Relaxed structures: HgTe

In HgTe, a fraction x of the Hg atoms was replaced by Mg. Every composition used one cell of 8 atoms with 4 of these sites, and the atoms and the lattice relaxed.

HgTe (F-43m), relaxed in HISS (our DFT code):
{"group": "F-43m", "cell": {"a": 6.512}, "sites": [["Hg", "4a", 0, 0, 0], ["Te", "4d", 0.25, 0.25, 0.75]]}

MgHg3Te4 (P-43m), relaxed in r2SCAN+D4 (VASP):
{"group": "P-43m", "cell": {"a": 6.518}, "sites": [["Hg", "3c", 0, 0.5, 0.5], ["Mg", "1a", 0, 0, 0], ["Te", "4e", 0.2468, 0.2468, 0.7532]]}

MgHgTe2 (P-4m2), relaxed in SG4 (VASP):
{"group": "P-4m2", "cell": {"a": 4.595, "c": 6.415}, "sites": [["Hg", "1c", 0.5, 0.5, 0.5], ["Mg", "1a", 0, 0, 0], ["Te", "2g", 0, 0.5, 0.2448]]}

MgHgTe2 (P-4m2), relaxed in r2SCAN+D4 (VASP):
{"group": "P-4m2", "cell": {"a": 4.613, "c": 6.424}, "sites": [["Hg", "1c", 0.5, 0.5, 0.5], ["Mg", "1a", 0, 0, 0], ["Te", "2g", 0, 0.5, 0.2422]]}

MgHgTe2 (P-4m2), relaxed in HISS (our DFT code):
{"group": "P-4m2", "cell": {"a": 4.602, "c": 6.434}, "sites": [["Hg", "1c", 0.5, 0.5, 0.5], ["Mg", "1a", 0, 0, 0], ["Te", "2g", 0, 0.5, 0.2454]]}

MgHgTe2 (P-4m2), relaxed in WC (SIESTA):
{"group": "P-4m2", "cell": {"a": 4.619, "c": 6.439}, "sites": [["Hg", "1c", 0.5, 0.5, 0.5], ["Mg", "1a", 0, 0, 0], ["Te", "2g", 0, 0.5, 0.2464]]}

Mg3HgTe4 (P-43m), relaxed in SG4 (VASP):
{"group": "P-43m", "cell": {"a": 6.45}, "sites": [["Hg", "1b", 0.5, 0.5, 0.5], ["Mg", "3d", 0, 0, 0.5], ["Te", "4e", 0.247, 0.247, 0.247]]}

MgTe (F-43m), relaxed in SG4 (VASP):
{"group": "F-43m", "cell": {"a": 6.43}, "sites": [["Mg", "4a", 0, 0, 0], ["Te", "4d", 0.25, 0.25, 0.75]]}

MgTe (F-43m), relaxed in HISS (our DFT code):
{"group": "F-43m", "cell": {"a": 6.451}, "sites": [["Mg", "4a", 0, 0, 0], ["Te", "4d", 0.25, 0.25, 0.75]]}

MgTe (F-43m), relaxed in WC (SIESTA):
{"group": "F-43m", "cell": {"a": 6.479}, "sites": [["Mg", "4a", 0, 0, 0], ["Te", "4d", 0.25, 0.25, 0.75]]}
